Computed properties of Mn5Pt3Ni2 (P4/mmm)

Mn5Pt3Ni2 was built from Fe5Pt3Ni2 (P4/mmm; itself made from FePt by substitution) by replacing Fe by Mn.

Structure relaxed by PBEsol in the program VASP. Relaxed separately: the machine-learned potential PET-OMat-S.

Computing times, on virtual CPUs of a shared server
Method | k-points | One run
PBEsol (VASP) | 12×12×2 | 2.9 min on 16 CPUs
PET-OMat-S | n/a | under 1 s on 1 CPU
One run is the wall time to compute the 10-atom cell from scratch, at fixed geometry with those k-points, plus any analysis of its bands, orbitals and charges, which differs between methods.

The density of states is a broadened average over interpolated bands, and can be 20% or more from the value at the Fermi level itself. The formation energy's elemental references include antiferromagnetic fcc Mn. The spins were started parallel, and another order may lie lower.

The crystal is tetragonal (P4/mmm). Its primitive cell in POSCAR format:
Mn5Pt3Ni2
1.0
0 0 2.8522
-2.8522 0 0
0 -16.434 0
Mn Ni Pt
5 2 3
Direct
0 0 0
0 0 0.1791
0 0 0.3925
0 0 0.6075
0 0 0.8209
0.5 0.5 0.0887
0.5 0.5 0.9113
0.5 0.5 0.2848
0.5 0.5 0.5
0.5 0.5 0.7152

Formation energy (eV/atom): PBEsol gives −0.129, PET-OMat-S gives −0.245
Spin moment per atom (μB): PBEsol gives 2.14
Volume per atom (Å³): PBEsol gives 13.37, PET-OMat-S gives 13.90
Bulk modulus (GPa): PET-OMat-S gives 147
Density of states at E_F (states/eV per atom): PBEsol gives 0.64

It has no band gap in PBEsol, and the states at the Fermi level are mainly Mn d and Ni d.

At 0 K, PET-OMat-S finds no imaginary vibration in a supercell of 40 atoms.